Relaxed structures: CrMnSTe

In CrMnSTe, every Mn atom was replaced by Fe, Ni or Cd. Each began in the structure of CrMnSTe, and the atoms and the lattice relaxed within its symmetry.

CrCdSTe (P3m1), held on the lattice of CrMnSTe, spin-polarized, relaxed in PBEsol (VASP):
{"group": "P3m1", "cell": {"a": 3.572, "c": 6.189}, "sites": [["Cd", "1a", 0, 0, 0.0282], ["Cr", "1a", 0, 0, 0.4612], ["S", "1b", "1/3", "2/3", 0.2961], ["Te", "1c", "2/3", "1/3", 0.7146]]}
